Ge5STe4 (Imm2)

The starting structure is a calculated one from the Alexandria database (agm006086271).

Method
The geometry is from r2SCAN (VASP, 500 eV cutoff) under symmetry constraints. Single-point runs followed with the hybrid HSE06 (VASP). Values from PBEsol (VASP) and the machine-learned potential MACE-MPA-0 follow a separate relaxation.

Computing times, on virtual CPUs of a shared Intel Xeon server
Method | k-points | One run
r2SCAN (VASP) | 7×7×7 | 2.8 min on 8 CPUs
PBEsol (VASP) | 7×7×7 | 5.6 min on 2 CPUs
r2SCAN+rVV10 (VASP) | 7×7×7 | 12 min on 1 CPU
B3LYP (VASP) | 4×4×4 | 22 min on 16 CPUs
HSE06 (VASP) | 4×4×4 | 37 min on 16 CPUs
MACE-MPA-0 | n/a | under 1 s on 1 CPU
One run is the wall time to compute the 10-atom cell from scratch, at fixed geometry with those k-points, plus any analysis of its bands, orbitals and charges, which differs between methods.

A machine-learned potential finds that this structure, once disturbed, distorts and gains at least 10 meV per atom. Spin-orbit coupling is left out of the properties listed below, though the crystal holds Te. The formation energy's elemental references include the S8 molecule.

Structure
The crystal is orthorhombic, Imm2 (No. 44), with a = 4.078 Å, b = 29.387 Å, c = 4.422 Å. Its sites are S 2b (0, 1/2, 0.158); Ge 2a (0, 0, 0.999), 4d (0, 0.1997, 0.062), 4d (0, 0.4054, 0.067); Te 4d (0, 0.0989, 0.142), 4d (0, 0.3021, 0.139).

Properties
Property | Method and value
Band gap (eV) | r2SCAN gives 0.42, HSE06 gives 0.63, PBEsol gives 0.21
Formation energy (eV/atom) | r2SCAN gives −0.030, PBEsol gives −0.101, MACE-MPA-0 gives −0.110
Volume per atom (Å³) | r2SCAN gives 26.50, PBEsol gives 25.02, MACE-MPA-0 gives 27.20
Harmonic-mean hole mass (m_e) | r2SCAN gives 0.15

In r2SCAN the gap is indirect; the valence edge is mainly Te p and Ge s; the conduction edge is mainly Ge p. The hybrid B3LYP in the program VASP disagrees on the band gap, giving 1.02 eV.

Stability
At 0 K, MACE-MPA-0 finds it unstable, with imaginary vibration at the zone centre (down to 53i cm⁻¹).